Computed properties of MoReCo2P2 (Pmn21)

This crystal was built from WReCo2P2 (Pmn21; itself made from CoWP by substitution) by replacing W by Mo.

How was it computed?
We optimised the atoms and lattice with plane-wave PBE in VASP, keeping the symmetry. For comparison we relaxed it with the machine-learned potential PET-OMat-S.

Computing times, on virtual CPUs of a shared server
Method | k-points | One run
PBE (VASP) | 9×6×5 | not given
rSCAN (GPAW) | 9×6×5 | 5.8 min on 8 CPUs
PET-OMat-S | n/a | under 1 s on 1 CPU
One run is the wall time to compute the 12-atom cell from scratch, at fixed geometry with those k-points, plus any analysis of its bands, orbitals and charges, which differs between methods.

The density of states is a broadened average over interpolated bands, and can be 20% or more from the value at the Fermi level itself. The properties listed below are for a state with no moment on Co. The formation energy's elemental references include orthorhombic P.

What does the calculation predict?
Formation energy (eV/atom): PBE gives −0.496, PET-OMat-S gives −0.498
Volume per atom (Å³): PBE gives 12.04, PET-OMat-S gives 12.03
Bulk modulus (GPa): PET-OMat-S gives 252
Density of states within 0.4 eV of E_F (states/eV per atom): PBE gives 0.74

It has no band gap in PBE, and the states at the Fermi level are mainly Co d, Re d and Mo d.

What is known of its stability?
At 0 K, PET-OMat-S finds no imaginary vibration in a supercell of 24 atoms.

Where are the atoms?
The crystal is orthorhombic (Pmn21). Its primitive cell in POSCAR format:
MoReCo2P2
1.0
3.7711 0 0
0 5.7137 0
0 0 6.7037
P Co Mo Re
4 4 2 2
Direct
0.5 0.5112 0.8796
0.5 0.0166 0.6194
0 0.9834 0.1194
0 0.4888 0.3796
0.5 0.8914 0.9299
0.5 0.3907 0.5689
0 0.6093 0.0689
0 0.1086 0.4299
0.5 0.2804 0.1694
0 0.7196 0.6694
0.5 0.7815 0.3328
0 0.2185 0.8328